Relaxed structures: TaNbO4

In TaNbO4, a fraction x of the Nb atoms was replaced by Ru. Every composition used one cell of 12 atoms with 2 of these sites, and the atoms and the lattice relaxed.

TaRuO4 (Pmmm), unstable to distortion according to a learned potential, relaxed in PBEsol (GPAW):
{"group": "Pmmm", "cell": {"a": 3.053, "b": 6.586, "c": 6.625}, "sites": [["O", "2m", 0, 0.3013, 0], ["O", "2n", 0, 0.1993, 0.5], ["O", "2s", 0.5, 0, 0.2051], ["O", "2t", 0.5, 0.5, 0.3048], ["Ru", "1a", 0, 0, 0], ["Ru", "1f", 0.5, 0.5, 0], ["Ta", "1d", 0.5, 0, 0.5], ["Ta", "1g", 0, 0.5, 0.5]]}
